Relaxed structures: Hf4CN3

The amount of Zr in Hf4CN3 was varied, by putting it in place of one Hf atom (next to 1 C and 5 N) in cells of 32, 16 and 8 atoms. In each cell the atoms and the lattice relaxed.

Zr substituting for Hf (next to 1 C and 5 N) in Hf4CN3 (C2/m), 6.25% Zr, relaxed in r2SCAN (VASP):
32
Lattice="-5.3351 -4.823 0.0021 -4.3629 1.6075 -5.4871 6.3059 -1.6062 -5.4899" pbc="T T T"
Hf 0.514 -1.598 -10.297
N -0.955 -3.184 -9.602
Zr -2.444 -4.822 -8.932
Hf -2.439 -1.619 -8.933
N -3.901 -3.185 -8.219
N 1.43 -1.64 -8.221
Hf 0.014 -3.224 -7.528
Hf 0.031 0.003 -7.532
N -6.773 -3.216 -6.876
N -1.44 -1.605 -6.878
N -1.429 -4.82 -6.84
Hf -2.93 -3.219 -6.163
Hf 2.41 -1.605 -6.17
Hf -2.928 0.004 -6.163
C 0.974 -3.214 -5.487
C -4.363 -1.608 -5.487
C 0.971 0.001 -5.487
Hf -0.458 -4.825 -4.807
Hf -5.807 -3.216 -4.81
Hf -0.462 -1.608 -4.816
N -1.955 -3.216 -4.097
N 3.377 -1.607 -4.099
N -1.928 -0.028 -4.113
Hf -3.411 -1.595 -3.452
Hf -3.413 -4.822 -3.447
N -4.846 -3.213 -2.746
N 0.488 -1.606 -2.748
Hf -0.954 -3.209 -2.037
Hf -0.957 0.002 -2.04
N -2.416 -1.61 -1.39
Hf -3.901 -3.219 -0.67
C -0.008 0.001 -0.026

Zr substituting for Hf (next to 1 C and 5 N) in Hf4CN3 (C2/m), 6.25% Zr, relaxed in PBEsol (VASP):
32
Lattice="-5.3054 -4.7991 0.0029 -4.3377 1.5996 -5.4583 6.2722 -1.5988 -5.4634" pbc="T T T"
Hf 0.505 -1.593 -10.243
N -0.952 -3.174 -9.555
Zr -2.422 -4.798 -8.881
Hf -2.421 -1.607 -8.883
N -3.874 -3.176 -8.179
N 1.428 -1.624 -8.182
Hf 0.013 -3.207 -7.496
Hf 0.026 0.002 -7.498
N -1.421 -4.798 -6.806
N -6.735 -3.199 -6.835
N -1.43 -1.598 -6.838
Hf -2.906 -3.202 -6.134
Hf 2.403 -1.598 -6.141
Hf -2.904 0.003 -6.135
C 0.969 -3.199 -5.46
C -4.338 -1.6 -5.458
C 0.967 0 -5.46
Hf -0.463 -4.8 -4.78
Hf -5.778 -3.2 -4.782
Hf -0.465 -1.601 -4.788
N -1.942 -3.2 -4.081
N 3.361 -1.6 -4.084
N -1.921 -0.023 -4.094
Hf -3.39 -4.798 -3.423
Hf -3.389 -1.591 -3.428
N -4.819 -3.198 -2.73
N 0.485 -1.599 -2.733
Hf -0.951 -3.194 -2.033
Hf -0.953 0.001 -2.037
N -2.401 -1.6 -1.377
Hf -3.872 -3.202 -0.67
C -0.006 0.001 -0.02

Zr substituting for Hf (next to 1 C and 5 N) in Hf4CN3 (C2/m), 12.5% Zr, relaxed in r2SCAN (VASP):
16
Lattice="5.3406 -1.6089 0.0027 -0.9679 3.2187 5.4913 -0.9688 -3.2199 5.4919" pbc="T T T"
Zr 0.952 0 2.044
Hf 3.422 -1.607 3.448
N 1.97 -0.004 4.137
Hf 0.468 -1.611 4.814
Hf 0.467 1.609 4.815
C -0.966 -0.003 5.491
Hf 2.935 -3.222 6.175
Hf 2.94 0.003 6.173
N 1.466 -1.584 6.866
N 1.47 1.583 6.87
Hf -0.013 -0.001 7.531
N 3.863 -3.193 8.247
N 3.866 -0.026 8.25
Hf 2.446 -1.612 8.945
N 0.984 0.003 9.596
C 3.396 -1.608 10.964

Zr substituting for Hf (next to 1 C and 5 N) in Hf4CN3 (C2/m), 12.5% Zr, relaxed in PBEsol (VASP):
16
Lattice="5.3103 -1.6013 0.0022 -0.9632 3.2028 5.4618 -0.9637 -3.2042 5.4626" pbc="T T T"
Zr 0.951 0 2.039
Hf 3.398 -1.6 3.424
N 1.956 -0.003 4.114
Hf 0.471 -1.603 4.784
Hf 0.471 1.601 4.785
C -0.961 -0.002 5.461
Hf 2.911 -3.205 6.144
Hf 2.916 0.001 6.142
N 1.454 -1.581 6.827
N 1.457 1.58 6.83
Hf -0.011 -0.001 7.497
N 3.844 -3.183 8.201
N 3.847 -0.022 8.204
Hf 2.428 -1.604 8.89
N 0.979 0.002 9.549
C 3.377 -1.601 10.909

Zr substituting for Hf (next to 1 C and 5 N) in Hf4CN3 (C2/m), 25% Zr, relaxed in r2SCAN (VASP) (doubtful):
8
Lattice="0 -3.2238 0 -5.3554 1.6119 -0.0009 0.9728 0 -5.5035" pbc="T T T"
Hf -0.466 -1.612 -4.821
N -1.919 0 -4.139
Zr -3.425 -1.612 -3.457
N 0.439 -1.612 -2.735
Hf -0.958 0 -2.05
N -2.413 -1.612 -1.361
Hf -3.915 0 -0.68
C -0.005 0 -0.022

Zr substituting for Hf (next to 1 C and 5 N) in Hf4CN3 (C2/m), 25% Zr, relaxed in PBEsol (VASP):
8
Lattice="0 -3.2074 0 -5.3223 1.6037 -0.0009 0.9667 0 -5.4724" pbc="T T T"
Hf -0.469 -1.604 -4.792
N -1.914 0 -4.116
Zr -3.401 -1.604 -3.431
N 0.444 -1.604 -2.722
Hf -0.956 0 -2.043
N -2.399 -1.604 -1.354
Hf -3.884 0 -0.68
C -0.003 0 -0.018
